Relaxed structures: C34H42N6NiS4

Hydrostatic pressure was applied to C34H42N6NiS4. The atoms and the lattice relaxed at each pressure.

C34H42N6NiS4 (P-1), relaxed in optB88-vdW+U (VASP):
{"group": "P-1", "cell": {"a": 7.006, "b": 8.18, "c": 15.823, "alpha": 91.05, "beta": 91.16, "gamma": 109.21}, "sites": [["C", "2i", 0.148, 0.7578, 0.3558], ["C", "2i", 0.1684, 0.8958, 0.3004], ["C", "2i", 0.1856, 0.8474, 0.6363], ["C", "2i", 0.1911, 0.6355, 0.7449], ["C", "2i", 0.1933, 0.3941, 0.0342], ["C", "2i", 0.2056, 0.1451, 0.9376], ["C", "2i", 0.2083, 0.8947, 0.8407], ["C", "2i", 0.2695, 0.4981, 0.1166], ["C", "2i", 0.271, 0.9512, 0.57], ["C", "2i", 0.2799, 0.7391, 0.8263], ["C", "2i", 0.2835, 0.2491, 0.0199], ["C", "2i", 0.2884, 0.6717, 0.359], ["C", "2i", 0.2939, 0.9991, 0.9222], ["C", "2i", 0.4441, 0.7237, 0.6356], ["C", "2i", 0.4519, 0.9445, 0.5349], ["C", "2i", 0.4583, 0.7094, 0.3071], ["C", "2i", 0.4669, 0.1772, 0.4314], ["H", "2i", 0.0262, 0.603, 0.7405], ["H", "2i", 0.0271, 0.3382, 0.0333], ["H", "2i", 0.0392, 0.0898, 0.9382], ["H", "2i", 0.0418, 0.8498, 0.8414], ["H", "2i", 0.0471, 0.8498, 0.6653], ["H", "2i", 0.195, 0.0395, 0.5482], ["H", "2i", 0.1989, 0.5987, 0.127], ["H", "2i", 0.2277, 0.5152, 0.74], ["H", "2i", 0.2297, 0.4816, 0.9803], ["H", "2i", 0.2337, 0.6484, 0.8785], ["H", "2i", 0.2383, 0.4127, 0.1713], ["H", "2i", 0.2399, 0.2318, 0.8833], ["H", "2i", 0.2495, 0.1621, 0.0741], ["H", "2i", 0.2503, 0.9835, 0.7877], ["H", "2i", 0.2633, 0.913, 0.9769], ["H", "2i", 0.331, 0.1953, 0.4556], ["H", "2i", 0.434, 0.5633, 0.1165], ["H", "2i", 0.4463, 0.7802, 0.8252], ["H", "2i", 0.4499, 0.3051, 0.0192], ["H", "2i", 0.4601, 0.0541, 0.9189], ["H", "2i", 0.4942, 0.3686, 0.336], ["N", "2i", 0.1901, 0.0157, 0.2578], ["N", "2i", 0.274, 0.7373, 0.6693], ["N", "2i", 0.3955, 0.2681, 0.7318], ["Ni", "1g", 0, 0.5, 0.5], ["S", "2i", 0.0555, 0.3015, 0.5771], ["S", "2i", 0.2651, 0.5092, 0.4307]]}

C34H42N6NiS4 (P-1), relaxed in vdW-DF3-opt1 (Quantum ESPRESSO):
{"group": "P-1", "cell": {"a": 6.974, "b": 8.153, "c": 15.76, "alpha": 91.4, "beta": 90.81, "gamma": 109.13}, "sites": [["C", "2i", 0.1504, 0.7602, 0.3573], ["C", "2i", 0.1692, 0.899, 0.3029], ["C", "2i", 0.1846, 0.8461, 0.6369], ["C", "2i", 0.1908, 0.6335, 0.7445], ["C", "2i", 0.1945, 0.3945, 0.0352], ["C", "2i", 0.2054, 0.144, 0.9384], ["C", "2i", 0.2064, 0.8928, 0.8412], ["C", "2i", 0.2704, 0.9508, 0.5708], ["C", "2i", 0.2716, 0.4992, 0.1174], ["C", "2i", 0.278, 0.7371, 0.8262], ["C", "2i", 0.2843, 0.2492, 0.0204], ["C", "2i", 0.2922, 0.997, 0.9227], ["C", "2i", 0.2922, 0.6743, 0.3601], ["C", "2i", 0.444, 0.7218, 0.6345], ["C", "2i", 0.4518, 0.9442, 0.5347], ["C", "2i", 0.4633, 0.7113, 0.3083], ["C", "2i", 0.4673, 0.179, 0.4327], ["H", "2i", 0.0236, 0.6, 0.7403], ["H", "2i", 0.0263, 0.3383, 0.0349], ["H", "2i", 0.0369, 0.089, 0.9396], ["H", "2i", 0.0379, 0.848, 0.842], ["H", "2i", 0.0445, 0.8486, 0.6669], ["H", "2i", 0.1936, 0.0407, 0.5494], ["H", "2i", 0.2005, 0.6009, 0.1287], ["H", "2i", 0.228, 0.5118, 0.7392], ["H", "2i", 0.2305, 0.4823, 0.9806], ["H", "2i", 0.2308, 0.6456, 0.879], ["H", "2i", 0.2398, 0.2306, 0.8834], ["H", "2i", 0.2407, 0.4132, 0.1727], ["H", "2i", 0.2487, 0.9826, 0.7876], ["H", "2i", 0.2505, 0.1619, 0.0754], ["H", "2i", 0.2603, 0.9101, 0.9779], ["H", "2i", 0.33, 0.1978, 0.4579], ["H", "2i", 0.438, 0.5649, 0.117], ["H", "2i", 0.4464, 0.7781, 0.8252], ["H", "2i", 0.4527, 0.3053, 0.0191], ["H", "2i", 0.4605, 0.0512, 0.9196], ["H", "2i", 0.4937, 0.3722, 0.3374], ["N", "2i", 0.189, 0.0202, 0.2609], ["N", "2i", 0.2738, 0.7357, 0.6693], ["N", "2i", 0.3888, 0.2669, 0.7308], ["Ni", "1g", 0, 0.5, 0.5], ["S", "2i", 0.0544, 0.3024, 0.5752], ["S", "2i", 0.2667, 0.5117, 0.4322]]}

C34H42N6NiS4 (P-1), at 0.5 GPa, relaxed in r2SCAN+D3(BJ) (our DFT code) (doubtful: two programs disagree under rVV10):
{"group": "P-1", "cell": {"a": 6.869, "b": 8.139, "c": 15.803, "alpha": 91.26, "beta": 91.07, "gamma": 109.39}, "sites": [["C", "2i", 0.144, 0.7535, 0.3545], ["C", "2i", 0.1621, 0.8895, 0.2986], ["C", "2i", 0.1873, 0.8489, 0.6383], ["C", "2i", 0.189, 0.3946, 0.0334], ["C", "2i", 0.1973, 0.6389, 0.7459], ["C", "2i", 0.203, 0.1452, 0.938], ["C", "2i", 0.2081, 0.8954, 0.8421], ["C", "2i", 0.2663, 0.5003, 0.115], ["C", "2i", 0.2708, 0.9516, 0.5716], ["C", "2i", 0.2816, 0.2508, 0.0195], ["C", "2i", 0.2849, 0.7428, 0.8272], ["C", "2i", 0.2885, 0.6696, 0.3579], ["C", "2i", 0.2943, 0.0008, 0.923], ["C", "2i", 0.4525, 0.7296, 0.637], ["C", "2i", 0.4534, 0.9457, 0.5354], ["C", "2i", 0.4595, 0.7062, 0.3052], ["C", "2i", 0.4601, 0.1727, 0.4307], ["H", "2i", 0.0206, 0.3369, 0.0327], ["H", "2i", 0.0299, 0.604, 0.7415], ["H", "2i", 0.0346, 0.0878, 0.939], ["H", "2i", 0.0395, 0.8483, 0.8432], ["H", "2i", 0.0473, 0.8502, 0.6679], ["H", "2i", 0.1917, 0.0379, 0.5497], ["H", "2i", 0.1933, 0.5994, 0.1254], ["H", "2i", 0.2248, 0.4807, 0.9795], ["H", "2i", 0.2362, 0.2311, 0.884], ["H", "2i", 0.2364, 0.416, 0.1696], ["H", "2i", 0.2366, 0.5201, 0.7408], ["H", "2i", 0.2388, 0.6522, 0.879], ["H", "2i", 0.2474, 0.1647, 0.0736], ["H", "2i", 0.2488, 0.9839, 0.7894], ["H", "2i", 0.2645, 0.915, 0.9773], ["H", "2i", 0.3224, 0.1899, 0.4553], ["H", "2i", 0.4326, 0.567, 0.1147], ["H", "2i", 0.4501, 0.3083, 0.0189], ["H", "2i", 0.4536, 0.7858, 0.8262], ["H", "2i", 0.4625, 0.0576, 0.9196], ["H", "2i", 0.483, 0.3606, 0.3345], ["N", "2i", 0.1829, 0.0074, 0.2554], ["N", "2i", 0.2799, 0.7413, 0.671], ["N", "2i", 0.3938, 0.2724, 0.7343], ["Ni", "1g", 0, 0.5, 0.5], ["S", "2i", 0.0608, 0.3067, 0.5773], ["S", "2i", 0.268, 0.5107, 0.431]]}

C34H42N6NiS4 (P-1), at 0.5 GPa, relaxed in rVV10 (VASP) (doubtful: two programs disagree under rVV10):
{"group": "P-1", "cell": {"a": 6.748, "b": 8.145, "c": 15.828, "alpha": 90.54, "beta": 91.66, "gamma": 109.8}, "sites": [["C", "2i", 0.1443, 0.7545, 0.3511], ["C", "2i", 0.1634, 0.891, 0.294], ["C", "2i", 0.1824, 0.8467, 0.6398], ["C", "2i", 0.186, 0.3983, 0.0327], ["C", "2i", 0.197, 0.6364, 0.7498], ["C", "2i", 0.2012, 0.1484, 0.9378], ["C", "2i", 0.2096, 0.8968, 0.8433], ["C", "2i", 0.2647, 0.505, 0.1144], ["C", "2i", 0.2662, 0.9501, 0.5721], ["C", "2i", 0.281, 0.2542, 0.0198], ["C", "2i", 0.2885, 0.7434, 0.8306], ["C", "2i", 0.293, 0.6713, 0.3555], ["C", "2i", 0.2965, 0.0044, 0.9242], ["C", "2i", 0.4535, 0.9459, 0.536], ["C", "2i", 0.4562, 0.1721, 0.4292], ["C", "2i", 0.4566, 0.7297, 0.6396], ["C", "2i", 0.4664, 0.7074, 0.3023], ["H", "2i", 0.0129, 0.3397, 0.0312], ["H", "2i", 0.0247, 0.5989, 0.7455], ["H", "2i", 0.028, 0.0894, 0.9378], ["H", "2i", 0.0363, 0.8483, 0.8434], ["H", "2i", 0.0393, 0.8473, 0.6694], ["H", "2i", 0.1845, 0.0364, 0.5497], ["H", "2i", 0.1896, 0.6042, 0.124], ["H", "2i", 0.2233, 0.4858, 0.9783], ["H", "2i", 0.2336, 0.4195, 0.1696], ["H", "2i", 0.2359, 0.2357, 0.8834], ["H", "2i", 0.2384, 0.5175, 0.7459], ["H", "2i", 0.2427, 0.6531, 0.8835], ["H", "2i", 0.2454, 0.1666, 0.0743], ["H", "2i", 0.2518, 0.9856, 0.7898], ["H", "2i", 0.2661, 0.9183, 0.9793], ["H", "2i", 0.3149, 0.1879, 0.4536], ["H", "2i", 0.4357, 0.5732, 0.1148], ["H", "2i", 0.4541, 0.3129, 0.0198], ["H", "2i", 0.4618, 0.7883, 0.8295], ["H", "2i", 0.4694, 0.0632, 0.9214], ["H", "2i", 0.4756, 0.3599, 0.3311], ["N", "2i", 0.1874, 0.0113, 0.2502], ["N", "2i", 0.2791, 0.7395, 0.6736], ["N", "2i", 0.3831, 0.2723, 0.7372], ["Ni", "1g", 0, 0.5, 0.5], ["S", "2i", 0.0647, 0.3056, 0.5801], ["S", "2i", 0.2774, 0.5145, 0.4312]]}

C34H42N6NiS4 (P-1), at 0.5 GPa, relaxed in r2SCAN+rVV10 (our DFT code):
{"group": "P-1", "cell": {"a": 6.824, "b": 8.156, "c": 15.783, "alpha": 91.3, "beta": 91.2, "gamma": 109.56}, "sites": [["C", "2i", 0.1434, 0.7534, 0.3545], ["C", "2i", 0.1612, 0.8892, 0.2986], ["C", "2i", 0.1849, 0.8481, 0.6381], ["C", "2i", 0.1888, 0.3937, 0.0334], ["C", "2i", 0.1948, 0.638, 0.7456], ["C", "2i", 0.2023, 0.1446, 0.9378], ["C", "2i", 0.2075, 0.8948, 0.8417], ["C", "2i", 0.2676, 0.5002, 0.1149], ["C", "2i", 0.2691, 0.951, 0.5714], ["C", "2i", 0.2827, 0.2506, 0.0194], ["C", "2i", 0.2841, 0.7421, 0.8271], ["C", "2i", 0.2893, 0.6706, 0.3577], ["C", "2i", 0.2956, 0.0014, 0.9225], ["C", "2i", 0.4522, 0.7295, 0.6368], ["C", "2i", 0.4531, 0.9456, 0.5354], ["C", "2i", 0.4599, 0.1727, 0.4309], ["C", "2i", 0.4614, 0.7077, 0.305], ["H", "2i", 0.019, 0.3355, 0.0329], ["H", "2i", 0.0259, 0.6029, 0.741], ["H", "2i", 0.0324, 0.0864, 0.9391], ["H", "2i", 0.0374, 0.847, 0.843], ["H", "2i", 0.0438, 0.849, 0.6677], ["H", "2i", 0.1895, 0.0373, 0.5497], ["H", "2i", 0.1939, 0.5989, 0.1258], ["H", "2i", 0.2237, 0.4799, 0.9793], ["H", "2i", 0.2342, 0.2302, 0.8836], ["H", "2i", 0.2343, 0.5194, 0.7403], ["H", "2i", 0.238, 0.6514, 0.8789], ["H", "2i", 0.2386, 0.4158, 0.1696], ["H", "2i", 0.2473, 0.983, 0.7888], ["H", "2i", 0.2496, 0.1646, 0.0736], ["H", "2i", 0.2673, 0.9161, 0.977], ["H", "2i", 0.3211, 0.1896, 0.4555], ["H", "2i", 0.4353, 0.5675, 0.1143], ["H", "2i", 0.4527, 0.3087, 0.0184], ["H", "2i", 0.4543, 0.7859, 0.8261], ["H", "2i", 0.4652, 0.0591, 0.9186], ["H", "2i", 0.4829, 0.3607, 0.3346], ["N", "2i", 0.1827, 0.0069, 0.2553], ["N", "2i", 0.2781, 0.7406, 0.6707], ["N", "2i", 0.3909, 0.2701, 0.7345], ["Ni", "1g", 0, 0.5, 0.5], ["S", "2i", 0.0625, 0.3079, 0.5774], ["S", "2i", 0.2698, 0.5121, 0.4308]]}

C34H42N6NiS4 (P-1), at 1 GPa, relaxed in r2SCAN+D3(BJ) (our DFT code) (doubtful: two programs disagree under rVV10):
{"group": "P-1", "cell": {"a": 6.664, "b": 8.129, "c": 15.77, "alpha": 91.04, "beta": 91.56, "gamma": 109.97}, "sites": [["C", "2i", 0.1408, 0.7509, 0.3522], ["C", "2i", 0.1579, 0.8852, 0.295], ["C", "2i", 0.182, 0.8472, 0.6394], ["C", "2i", 0.1831, 0.3952, 0.032], ["C", "2i", 0.1971, 0.6383, 0.7476], ["C", "2i", 0.2001, 0.1464, 0.9372], ["C", "2i", 0.2097, 0.8968, 0.8421], ["C", "2i", 0.2637, 0.5031, 0.1135], ["C", "2i", 0.2656, 0.9499, 0.5721], ["C", "2i", 0.2814, 0.2534, 0.0189], ["C", "2i", 0.2895, 0.7445, 0.8287], ["C", "2i", 0.2913, 0.6697, 0.3561], ["C", "2i", 0.2993, 0.0054, 0.9226], ["C", "2i", 0.4533, 0.1694, 0.4296], ["C", "2i", 0.4541, 0.9462, 0.536], ["C", "2i", 0.4592, 0.7331, 0.6388], ["C", "2i", 0.4652, 0.7063, 0.3025], ["H", "2i", 0.0091, 0.3351, 0.031], ["H", "2i", 0.0238, 0.6007, 0.743], ["H", "2i", 0.0261, 0.0857, 0.938], ["H", "2i", 0.0353, 0.8469, 0.8429], ["H", "2i", 0.0378, 0.8467, 0.6692], ["H", "2i", 0.1825, 0.0347, 0.5499], ["H", "2i", 0.1872, 0.6009, 0.1238], ["H", "2i", 0.2183, 0.4814, 0.9778], ["H", "2i", 0.2314, 0.2326, 0.883], ["H", "2i", 0.2349, 0.4185, 0.1683], ["H", "2i", 0.2391, 0.5204, 0.7426], ["H", "2i", 0.2436, 0.6538, 0.8808], ["H", "2i", 0.2476, 0.1668, 0.0731], ["H", "2i", 0.2494, 0.9849, 0.7888], ["H", "2i", 0.2724, 0.9203, 0.9773], ["H", "2i", 0.3109, 0.1844, 0.4542], ["H", "2i", 0.4355, 0.5724, 0.1132], ["H", "2i", 0.4556, 0.3131, 0.0185], ["H", "2i", 0.4639, 0.7904, 0.8278], ["H", "2i", 0.4719, 0.3551, 0.3321], ["H", "2i", 0.4729, 0.066, 0.9189], ["N", "2i", 0.1816, 0.0023, 0.2507], ["N", "2i", 0.2803, 0.7418, 0.6725], ["N", "2i", 0.3851, 0.2725, 0.7376], ["Ni", "1g", 0, 0.5, 0.5], ["S", "2i", 0.0679, 0.3102, 0.5789], ["S", "2i", 0.2764, 0.515, 0.431]]}

C34H42N6NiS4 (P-1), at 1 GPa, relaxed in rVV10 (VASP) (doubtful: two programs disagree under rVV10):
{"group": "P-1", "cell": {"a": 6.512, "b": 8.168, "c": 15.948, "alpha": 90.78, "beta": 92.03, "gamma": 110.48}, "sites": [["C", "2i", 0.1372, 0.7476, 0.3498], ["C", "2i", 0.1534, 0.8801, 0.2917], ["C", "2i", 0.1755, 0.3965, 0.0309], ["C", "2i", 0.1795, 0.8468, 0.6409], ["C", "2i", 0.1971, 0.1496, 0.9365], ["C", "2i", 0.204, 0.6414, 0.7504], ["C", "2i", 0.2133, 0.9008, 0.8426], ["C", "2i", 0.257, 0.5052, 0.112], ["C", "2i", 0.2616, 0.9487, 0.573], ["C", "2i", 0.2794, 0.2572, 0.018], ["C", "2i", 0.2939, 0.6684, 0.3543], ["C", "2i", 0.2999, 0.7511, 0.8303], ["C", "2i", 0.3048, 0.0128, 0.9221], ["C", "2i", 0.4445, 0.1649, 0.4284], ["C", "2i", 0.4555, 0.9472, 0.5364], ["C", "2i", 0.4688, 0.7031, 0.2996], ["C", "2i", 0.47, 0.7388, 0.6408], ["H", "2i", 0.0041, 0.6672, 0.9704], ["H", "2i", 0.0178, 0.0842, 0.9371], ["H", "2i", 0.0245, 0.5998, 0.7463], ["H", "2i", 0.0314, 0.8449, 0.6709], ["H", "2i", 0.0331, 0.8479, 0.8431], ["H", "2i", 0.1735, 0.0318, 0.5507], ["H", "2i", 0.1753, 0.601, 0.1218], ["H", "2i", 0.2098, 0.4829, 0.9767], ["H", "2i", 0.2262, 0.2367, 0.8827], ["H", "2i", 0.2291, 0.4206, 0.1667], ["H", "2i", 0.2462, 0.1698, 0.0719], ["H", "2i", 0.25, 0.5247, 0.7463], ["H", "2i", 0.2524, 0.9878, 0.7889], ["H", "2i", 0.256, 0.6615, 0.883], ["H", "2i", 0.2819, 0.9285, 0.977], ["H", "2i", 0.2974, 0.1777, 0.4532], ["H", "2i", 0.4341, 0.5779, 0.1122], ["H", "2i", 0.4548, 0.3463, 0.3297], ["H", "2i", 0.4592, 0.3203, 0.0181], ["H", "2i", 0.4801, 0.8005, 0.829], ["H", "2i", 0.4837, 0.0786, 0.918], ["N", "2i", 0.18, 0.9977, 0.2469], ["N", "2i", 0.285, 0.7443, 0.6746], ["N", "2i", 0.3794, 0.2778, 0.7415], ["Ni", "1g", 0, 0.5, 0.5], ["S", "2i", 0.0754, 0.3122, 0.5804], ["S", "2i", 0.2878, 0.5192, 0.4316]]}

C34H42N6NiS4 (P-1), at 1 GPa, relaxed in r2SCAN+rVV10 (our DFT code):
{"group": "P-1", "cell": {"a": 6.615, "b": 8.143, "c": 15.793, "alpha": 91.18, "beta": 91.67, "gamma": 110.06}, "sites": [["C", "2i", 0.1393, 0.7502, 0.3526], ["C", "2i", 0.1565, 0.8837, 0.2953], ["C", "2i", 0.1803, 0.8468, 0.6391], ["C", "2i", 0.1815, 0.3943, 0.032], ["C", "2i", 0.1965, 0.6388, 0.747], ["C", "2i", 0.1987, 0.1457, 0.9369], ["C", "2i", 0.208, 0.8964, 0.8418], ["C", "2i", 0.2641, 0.9497, 0.572], ["C", "2i", 0.2642, 0.5026, 0.1133], ["C", "2i", 0.2811, 0.2534, 0.0184], ["C", "2i", 0.2897, 0.7454, 0.828], ["C", "2i", 0.2918, 0.67, 0.3564], ["C", "2i", 0.3003, 0.0063, 0.9218], ["C", "2i", 0.4523, 0.1688, 0.4298], ["C", "2i", 0.4539, 0.9462, 0.5359], ["C", "2i", 0.46, 0.7338, 0.6384], ["C", "2i", 0.4663, 0.7071, 0.3026], ["H", "2i", 0.0061, 0.3328, 0.0312], ["H", "2i", 0.0215, 0.601, 0.7425], ["H", "2i", 0.0234, 0.0837, 0.9383], ["H", "2i", 0.0322, 0.8459, 0.8431], ["H", "2i", 0.0348, 0.8461, 0.6688], ["H", "2i", 0.1801, 0.0344, 0.55], ["H", "2i", 0.1861, 0.5996, 0.1239], ["H", "2i", 0.2152, 0.48, 0.9777], ["H", "2i", 0.228, 0.2313, 0.8827], ["H", "2i", 0.2371, 0.4184, 0.168], ["H", "2i", 0.2387, 0.521, 0.7418], ["H", "2i", 0.2441, 0.655, 0.8801], ["H", "2i", 0.2465, 0.9834, 0.7883], ["H", "2i", 0.2489, 0.1672, 0.0727], ["H", "2i", 0.276, 0.9223, 0.9767], ["H", "2i", 0.3086, 0.1836, 0.4544], ["H", "2i", 0.4374, 0.5729, 0.1128], ["H", "2i", 0.4567, 0.3142, 0.0177], ["H", "2i", 0.4657, 0.7916, 0.8269], ["H", "2i", 0.4702, 0.3541, 0.3325], ["H", "2i", 0.4751, 0.0684, 0.9173], ["N", "2i", 0.1809, 0.0004, 0.2509], ["N", "2i", 0.2798, 0.742, 0.672], ["N", "2i", 0.3833, 0.2712, 0.7377], ["Ni", "1g", 0, 0.5, 0.5], ["S", "2i", 0.0706, 0.3118, 0.5785], ["S", "2i", 0.2785, 0.5158, 0.4312]]}
